Relaxed structures: K2HfTaO6

One point defect at a time was put into K2HfTaO6: K vacancy; Hf vacancy; N interstitial. The perfect cell has 40 atoms. Its lattice was held, and the atoms relaxed.

A neutral K vacancy in K2HfTaO6 (Fm-3m), 40-atom cell, relaxed in r2SCAN:
{"group": "P-43m", "cell": {"a": 8.141}, "sites": [["Hf", "4e", 0.252, 0.252, 0.252], ["K", "1a", 0, 0, 0], ["K", "3c", 0, 0.5, 0.5], ["K", "3d", 0, 0, 0.5], ["O", "12i", 0.0054, 0.2491, 0.7509], ["O", "12i", 0.246, 0.246, 0.5065], ["Ta", "4e", 0.252, 0.252, 0.748]]}

A neutral K vacancy in K2HfTaO6 (Fm-3m), 40-atom cell, relaxed in PBEsol:
{"group": "P-43m", "cell": {"a": 8.126}, "sites": [["Hf", "4e", 0.2519, 0.2519, 0.2519], ["K", "1a", 0, 0, 0], ["K", "3c", 0, 0.5, 0.5], ["K", "3d", 0, 0, 0.5], ["O", "12i", 0.0052, 0.249, 0.751], ["O", "12i", 0.2459, 0.2459, 0.5063], ["Ta", "4e", 0.2518, 0.2518, 0.7482]]}

A neutral K vacancy in K2HfTaO6 (Fm-3m), 40-atom cell, relaxed in r2SCAN+D3(BJ)-ATM:
{"group": "P-43m", "cell": {"a": 8.128}, "sites": [["Hf", "4e", 0.252, 0.252, 0.252], ["K", "1a", 0, 0, 0], ["K", "3c", 0, 0.5, 0.5], ["K", "3d", 0, 0, 0.5], ["O", "12i", 0.0053, 0.249, 0.751], ["O", "12i", 0.246, 0.246, 0.5064], ["Ta", "4e", 0.252, 0.252, 0.748]]}

A neutral Hf vacancy in K2HfTaO6 (Fm-3m), 40-atom cell, relaxed in r2SCAN:
{"group": "Pm-3m", "cell": {"a": 8.141}, "sites": [["Hf", "3c", 0, 0.5, 0.5], ["K", "8g", 0.2387, 0.2387, 0.2387], ["O", "6e", 0, 0, 0.2651], ["O", "6f", 0.2561, 0.5, 0.5], ["O", "12h", 0, 0.2456, 0.5], ["Ta", "1b", 0.5, 0.5, 0.5], ["Ta", "3d", 0, 0, 0.5]]}

A neutral Hf vacancy in K2HfTaO6 (Fm-3m), 40-atom cell, relaxed in PBEsol:
{"group": "Pm-3m", "cell": {"a": 8.126}, "sites": [["Hf", "3c", 0, 0.5, 0.5], ["K", "8g", 0.2383, 0.2383, 0.2383], ["O", "6e", 0, 0, 0.2645], ["O", "6f", 0.2558, 0.5, 0.5], ["O", "12h", 0, 0.2457, 0.5], ["Ta", "1b", 0.5, 0.5, 0.5], ["Ta", "3d", 0, 0, 0.5]]}

A neutral Hf vacancy in K2HfTaO6 (Fm-3m), 40-atom cell, relaxed in r2SCAN+D3(BJ)-ATM:
{"group": "Pm-3m", "cell": {"a": 8.128}, "sites": [["Hf", "3c", 0, 0.5, 0.5], ["K", "8g", 0.2389, 0.2389, 0.2389], ["O", "6e", 0, 0, 0.2647], ["O", "6f", 0.256, 0.5, 0.5], ["O", "12h", 0, 0.2455, 0.5], ["Ta", "1b", 0.5, 0.5, 0.5], ["Ta", "3d", 0, 0, 0.5]]}

A neutral N interstitial in K2HfTaO6 (Fm-3m), 40-atom cell, relaxed in r2SCAN:
{"group": "Amm2", "cell": {"a": 8.141, "b": 11.513, "c": 11.513}, "sites": [["Hf", "2b", 0.5, 0, 0.4714], ["Hf", "2b", 0.5, 0, 0.9991], ["Hf", "4d", 0, 0.2494, 0.7494], ["K", "4c", 0.2084, 0, 0.7608], ["K", "4c", 0.2388, 0, 0.2437], ["K", "8f", 0.2403, 0.2466, 0.9997], ["N", "2b", 0.5, 0, 0.7034], ["O", "4c", 0.2446, 0, 0.0026], ["O", "4c", 0.2522, 0, 0.4977], ["O", "4d", 0, 0.121, 0.6197], ["O", "4d", 0, 0.1222, 0.3756], ["O", "4d", 0, 0.1223, 0.1244], ["O", "4d", 0, 0.1236, 0.8807], ["O", "4e", 0.5, 0.0916, 0.6415], ["O", "4e", 0.5, 0.1317, 0.876], ["O", "4e", 0.5, 0.1322, 0.3719], ["O", "4e", 0.5, 0.1369, 0.1264], ["O", "8f", 0.2601, 0.2408, 0.7433], ["Ta", "2a", 0, 0, 0.004], ["Ta", "2a", 0, 0, 0.4989], ["Ta", "4e", 0.5, 0.2465, 0.2569]]}

A neutral N interstitial in K2HfTaO6 (Fm-3m), 40-atom cell, relaxed in PBEsol:
{"group": "Amm2", "cell": {"a": 8.126, "b": 11.492, "c": 11.492}, "sites": [["Hf", "2b", 0.5, 0, 0.4721], ["Hf", "2b", 0.5, 0, 0.9992], ["Hf", "4d", 0, 0.2493, 0.7493], ["K", "4c", 0.2078, 0, 0.7607], ["K", "4c", 0.2383, 0, 0.2436], ["K", "8f", 0.2397, 0.2463, 0.9995], ["N", "2b", 0.5, 0, 0.7052], ["O", "4c", 0.2448, 0, 0.0025], ["O", "4c", 0.2521, 0, 0.4979], ["O", "4d", 0, 0.1212, 0.6199], ["O", "4d", 0, 0.1223, 0.1244], ["O", "4d", 0, 0.1223, 0.3755], ["O", "4d", 0, 0.1236, 0.8805], ["O", "4e", 0.5, 0.0918, 0.6423], ["O", "4e", 0.5, 0.1318, 0.8763], ["O", "4e", 0.5, 0.1323, 0.3721], ["O", "4e", 0.5, 0.1366, 0.1261], ["O", "8f", 0.2597, 0.2407, 0.7428], ["Ta", "2a", 0, 0, 0.0039], ["Ta", "2a", 0, 0, 0.4989], ["Ta", "4e", 0.5, 0.2467, 0.2565]]}

A neutral N interstitial in K2HfTaO6 (Fm-3m), 40-atom cell, relaxed in r2SCAN+D3(BJ)-ATM:
{"group": "Amm2", "cell": {"a": 8.128, "b": 11.495, "c": 11.495}, "sites": [["Hf", "2b", 0.5, 0, 0.4716], ["Hf", "2b", 0.5, 0, 0.9993], ["Hf", "4d", 0, 0.2493, 0.7494], ["K", "4c", 0.2084, 0, 0.7608], ["K", "4c", 0.2389, 0, 0.2438], ["K", "8f", 0.2405, 0.2467, 0.9996], ["N", "2b", 0.5, 0, 0.7035], ["O", "4c", 0.2447, 0, 0.0026], ["O", "4c", 0.2523, 0, 0.498], ["O", "4d", 0, 0.1211, 0.6198], ["O", "4d", 0, 0.1222, 0.3756], ["O", "4d", 0, 0.1223, 0.1244], ["O", "4d", 0, 0.1237, 0.8807], ["O", "4e", 0.5, 0.0917, 0.6415], ["O", "4e", 0.5, 0.1316, 0.876], ["O", "4e", 0.5, 0.1324, 0.372], ["O", "4e", 0.5, 0.1368, 0.1263], ["O", "8f", 0.26, 0.2407, 0.7431], ["Ta", "2a", 0, 0, 0.004], ["Ta", "2a", 0, 0, 0.4989], ["Ta", "4e", 0.5, 0.2466, 0.2567]]}
